Relaxed structures: Fe2PtNi9

The amount of Al in Fe2PtNi9 was varied, by putting it in place of one Ni atom (site 4 of 4) in cells of 24 and 12 atoms. In each cell the atoms and the lattice relaxed.

Al substituting for Ni (site 4 of 4) in Fe2PtNi9 (Cmmm), 5.56% Al, spin-polarized, relaxed in PBEsol (VASP):
{"group": "C2/m", "cell": {"a": 10.035, "b": 7.06, "c": 7.924, "beta": 108.84}, "sites": [["Al", "2c", 0, 0, 0.5], ["Fe", "8j", 0.0871, 0.2572, 0.3305], ["Ni", "2d", 0, 0.5, 0.5], ["Ni", "4g", 0, 0.2501, 0], ["Ni", "4i", 0.0763, 0, 0.8251], ["Ni", "4i", 0.0781, 0.5, 0.8259], ["Ni", "4i", 0.1646, 0, 0.1738], ["Ni", "4i", 0.1677, 0.5, 0.1754], ["Ni", "4i", 0.249, 0, 0.4968], ["Ni", "8j", 0.1629, 0.2525, 0.6587], ["Pt", "4e", 0.25, 0.25, 0]]}

Al substituting for Ni (site 4 of 4) in Fe2PtNi9 (Cmmm), 11.1% Al, spin-polarized, relaxed in PBEsol (VASP):
12
Lattice="0 0 -3.5628 -5.0173 0.04 0 -2.5686 7.5161 0" pbc="T T T"
Ni -3.717 1.335 -1.781
Ni -1.28 1.316 -1.781
Al -3.793 3.778 -1.781
Ni -1.284 3.758 -1.781
Ni -6.306 6.24 -1.781
Ni -3.869 6.221 -1.781
Ni -2.509 0.02 0
Pt 0 0 0
Fe -2.437 2.462 0
Ni -5 2.606 0
Ni -2.586 4.95 0
Fe -5.149 5.094 0
